Relaxed structures: AlRu

The outermost plane of Al on both faces of a (110) film of AlRu was replaced by Ti, Ga or Zr. The film has 8 atoms in its cell. They relaxed, at the in-plane lattice that an earlier step gave it.

A (110) film of AlRu, about 8 Å thick, relaxed in LDA (Quantum ESPRESSO):
8
Lattice="2.956 0 0 0 4.1804 0 0 0 19.27" pbc="T T F"
Ru 1.478 0 6.54
Al 0 2.09 6.503
Al 0 0 8.607
Ru 1.478 2.09 8.598
Ru 1.478 0 10.672
Al 0 2.09 10.663
Ru 1.478 2.09 12.73
Al 0 0 12.767

A (110) film of AlRu, about 8 Å thick, with Ti for the outermost Al, relaxed in LDA (Quantum ESPRESSO):
8
Lattice="2.956 0 0 0 4.1804 0 0 0 19.2755" pbc="T T F"
Ru 1.478 0 6.507
Ti 0 2.09 6.505
Al 0 0 8.59
Ru 1.478 2.09 8.575
Ru 1.478 0 10.7
Al 0 2.09 10.685
Ti 0 0 12.771
Ru 1.478 2.09 12.769

A (110) film of AlRu, about 8 Å thick, with Ga for the outermost Al, relaxed in LDA (Quantum ESPRESSO):
8
Lattice="2.956 0 0 0 4.1804 0 0 0 19.2755" pbc="T T F"
Ga 0 2.09 6.436
Ru 1.478 0 6.575
Al 0 0 8.635
Ru 1.478 2.09 8.587
Al 0 2.09 10.64
Ru 1.478 0 10.688
Ru 1.478 2.09 12.701
Ga 0 0 12.839

A (110) film of AlRu, about 8 Å thick, with Zr for the outermost Al, relaxed in LDA (Quantum ESPRESSO):
8
Lattice="2.956 0 0 0 4.1804 0 0 0 19.2755" pbc="T T F"
Zr 0 2.09 6.279
Ru 1.478 0 6.503
Al 0 0 8.603
Ru 1.478 2.09 8.593
Ru 1.478 0 10.683
Al 0 2.09 10.672
Ru 1.478 2.09 12.772
Zr 0 0 12.997
